Relaxed structures: WCo5

In WCo5, one W atom in 6 was replaced by V or Ta. All runs used one cell of 36 atoms, in which the atoms and the lattice relaxed.

V substituting for W in WCo5 (P-62m), 1 in 6, spin-polarized, relaxed in PBEsol (doubtful):
{"group": "P-6m2", "cell": {"a": 7.523, "c": 7.959}, "sites": [["Co", "6l", 0.0001, 0.3309, 0], ["Co", "6m", 0.3332, 0.0003, 0.5], ["Co", "6n", 0.2162, 0.4323, 0.2497], ["Co", "6n", 0.2316, 0.1158, 0.2478], ["Co", "6n", 0.5497, 0.0993, 0.2494], ["V", "1a", 0, 0, 0], ["W", "1b", 0, 0, 0.5], ["W", "1c", "1/3", "2/3", 0], ["W", "1d", "1/3", "2/3", 0.5], ["W", "1e", "2/3", "1/3", 0], ["W", "1f", "2/3", "1/3", 0.5]]}

V substituting for W in WCo5 (P-62m), 1 in 6, spin-polarized, relaxed in r2SCAN (doubtful):
{"group": "P-6m2", "cell": {"a": 7.575, "c": 8.164}, "sites": [["Co", "6l", 0.0001, 0.3304, 0], ["Co", "6m", 0.3328, 0.0004, 0.5], ["Co", "6n", 0.2169, 0.4339, 0.2505], ["Co", "6n", 0.2319, 0.116, 0.2474], ["Co", "6n", 0.5498, 0.0997, 0.2499], ["V", "1a", 0, 0, 0], ["W", "1b", 0, 0, 0.5], ["W", "1c", "1/3", "2/3", 0], ["W", "1d", "1/3", "2/3", 0.5], ["W", "1e", "2/3", "1/3", 0], ["W", "1f", "2/3", "1/3", 0.5]]}

Ta substituting for W in WCo5 (P-62m), 1 in 6, spin-polarized, relaxed in PBEsol:
{"group": "P-6m2", "cell": {"a": 7.555, "c": 7.981}, "sites": [["Co", "6l", 0.3358, 0.0003, 0], ["Co", "6m", 0.0004, 0.334, 0.5], ["Co", "6n", 0.2159, 0.4319, 0.2497], ["Co", "6n", 0.2372, 0.1186, 0.2521], ["Co", "6n", 0.5496, 0.0992, 0.2504], ["Ta", "1a", 0, 0, 0], ["W", "1b", 0, 0, 0.5], ["W", "1c", "1/3", "2/3", 0], ["W", "1d", "1/3", "2/3", 0.5], ["W", "1e", "2/3", "1/3", 0], ["W", "1f", "2/3", "1/3", 0.5]]}

Ta substituting for W in WCo5 (P-62m), 1 in 6, spin-polarized, relaxed in r2SCAN (doubtful):
{"group": "P-6m2", "cell": {"a": 7.6, "c": 8.191}, "sites": [["Co", "6l", 0.3361, 0.0006, 0], ["Co", "6m", 0.0006, 0.3343, 0.5], ["Co", "6n", 0.2164, 0.4327, 0.2489], ["Co", "6n", 0.2365, 0.1182, 0.2531], ["Co", "6n", 0.5502, 0.1005, 0.2506], ["Ta", "1a", 0, 0, 0], ["W", "1b", 0, 0, 0.5], ["W", "1c", "1/3", "2/3", 0], ["W", "1d", "1/3", "2/3", 0.5], ["W", "1e", "2/3", "1/3", 0], ["W", "1f", "2/3", "1/3", 0.5]]}
